Relaxed structures: HfS3

A uniaxial stress strained HfS3 along [010]. Positive strain is tensile. The atoms and the rest of the lattice relaxed, so that the only stress is the imposed one.

HfS3 (P21/m), relaxed in rev-vdW-DF2 (Quantum ESPRESSO):
{"group": "P2_1/m", "cell": {"a": 5.096, "b": 3.596, "c": 8.983, "beta": 97.22}, "sites": [["Hf", "2e", 0.2158, 0.75, 0.3448], ["S", "2e", 0.0318, 0.75, 0.828], ["S", "2e", 0.2622, 0.25, 0.554], ["S", "2e", 0.3811, 0.25, 0.1688]]}

HfS3 (P21/m), -0.5% uniaxial strain along [010], relaxed in HSE06+D3 (VASP):
{"group": "P2_1/m", "cell": {"a": 5.083, "b": 3.56, "c": 9.139, "beta": 96.75}, "sites": [["Hf", "2e", 0.2182, 0.75, 0.3488], ["S", "2e", 0.0212, 0.75, 0.8209], ["S", "2e", 0.2612, 0.25, 0.5524], ["S", "2e", 0.383, 0.25, 0.1777]]}

HfS3 (P21/m), -0.5% uniaxial strain along [010], relaxed in rev-vdW-DF2 (Quantum ESPRESSO):
{"group": "P2_1/m", "cell": {"a": 5.1, "b": 3.578, "c": 8.997, "beta": 97.21}, "sites": [["Hf", "2e", 0.2159, 0.75, 0.345], ["S", "2e", 0.0316, 0.75, 0.8282], ["S", "2e", 0.2622, 0.25, 0.5544], ["S", "2e", 0.3811, 0.25, 0.1687]]}

HfS3 (P21/m), -0.5% uniaxial strain along [010], relaxed in r2SCAN+D3(BJ) (VASP):
{"group": "P2_1/m", "cell": {"a": 5.092, "b": 3.567, "c": 8.964, "beta": 97.33}, "sites": [["Hf", "2e", 0.2155, 0.75, 0.3454], ["S", "2e", 0.0287, 0.75, 0.8278], ["S", "2e", 0.2623, 0.25, 0.5537], ["S", "2e", 0.3768, 0.25, 0.1695]]}

HfS3 (P21/m), +0.5% uniaxial strain along [010], relaxed in HSE06+D3 (VASP):
{"group": "P2_1/m", "cell": {"a": 5.074, "b": 3.595, "c": 9.112, "beta": 96.77}, "sites": [["Hf", "2e", 0.218, 0.75, 0.3484], ["S", "2e", 0.0216, 0.75, 0.8207], ["S", "2e", 0.2611, 0.25, 0.5517], ["S", "2e", 0.3832, 0.25, 0.1779]]}

HfS3 (P21/m), +0.5% uniaxial strain along [010], relaxed in rev-vdW-DF2 (Quantum ESPRESSO):
{"group": "P2_1/m", "cell": {"a": 5.092, "b": 3.614, "c": 8.97, "beta": 97.21}, "sites": [["Hf", "2e", 0.2158, 0.75, 0.3446], ["S", "2e", 0.0318, 0.75, 0.8279], ["S", "2e", 0.2621, 0.25, 0.5537], ["S", "2e", 0.3813, 0.25, 0.1689]]}

HfS3 (P21/m), +0.5% uniaxial strain along [010], relaxed in r2SCAN+D3(BJ) (VASP):
{"group": "P2_1/m", "cell": {"a": 5.083, "b": 3.602, "c": 8.937, "beta": 97.34}, "sites": [["Hf", "2e", 0.2154, 0.75, 0.345], ["S", "2e", 0.0291, 0.75, 0.8275], ["S", "2e", 0.2621, 0.25, 0.553], ["S", "2e", 0.377, 0.25, 0.1696]]}

HfS3 (P21/m), +1% uniaxial strain along [010], relaxed in HSE06+D3 (VASP):
{"group": "P2_1/m", "cell": {"a": 5.069, "b": 3.613, "c": 9.099, "beta": 96.78}, "sites": [["Hf", "2e", 0.2179, 0.75, 0.3482], ["S", "2e", 0.0218, 0.75, 0.8206], ["S", "2e", 0.261, 0.25, 0.5514], ["S", "2e", 0.3833, 0.25, 0.178]]}

HfS3 (P21/m), +1% uniaxial strain along [010], relaxed in rev-vdW-DF2 (Quantum ESPRESSO):
{"group": "P2_1/m", "cell": {"a": 5.088, "b": 3.632, "c": 8.956, "beta": 97.21}, "sites": [["Hf", "2e", 0.2158, 0.75, 0.3444], ["S", "2e", 0.0319, 0.75, 0.8277], ["S", "2e", 0.262, 0.25, 0.5533], ["S", "2e", 0.3814, 0.25, 0.1689]]}

HfS3 (P21/m), +1% uniaxial strain along [010], relaxed in r2SCAN+D3(BJ) (VASP):
{"group": "P2_1/m", "cell": {"a": 5.078, "b": 3.62, "c": 8.923, "beta": 97.35}, "sites": [["Hf", "2e", 0.2153, 0.75, 0.3448], ["S", "2e", 0.0293, 0.75, 0.8274], ["S", "2e", 0.2621, 0.25, 0.5527], ["S", "2e", 0.377, 0.25, 0.1697]]}

HfS3 (P21/m), +1% uniaxial strain along [010], other dimensions held, relaxed in HSE06+D3 (VASP):
{"group": "P2_1/m", "cell": {"a": 5.078, "b": 3.613, "c": 9.126, "beta": 96.85}, "sites": [["Hf", "2e", 0.2178, 0.75, 0.3487], ["S", "2e", 0.0218, 0.75, 0.8197], ["S", "2e", 0.2611, 0.25, 0.5513], ["S", "2e", 0.3825, 0.25, 0.1789]]}

HfS3 (P21/m), +1% uniaxial strain along [010], other dimensions held, relaxed in rev-vdW-DF2 (Quantum ESPRESSO):
{"group": "P2_1/m", "cell": {"a": 5.096, "b": 3.632, "c": 8.984, "beta": 97.21}, "sites": [["Hf", "2e", 0.2158, 0.75, 0.3449], ["S", "2e", 0.0313, 0.75, 0.827], ["S", "2e", 0.262, 0.25, 0.5532], ["S", "2e", 0.3814, 0.25, 0.17]]}

HfS3 (P21/m), +1% uniaxial strain along [010], other dimensions held, relaxed in r2SCAN+D3(BJ) (VASP):
{"group": "P2_1/m", "cell": {"a": 5.088, "b": 3.62, "c": 8.949, "beta": 97.34}, "sites": [["Hf", "2e", 0.2154, 0.75, 0.3453], ["S", "2e", 0.0285, 0.75, 0.8267], ["S", "2e", 0.262, 0.25, 0.5526], ["S", "2e", 0.3772, 0.25, 0.1707]]}
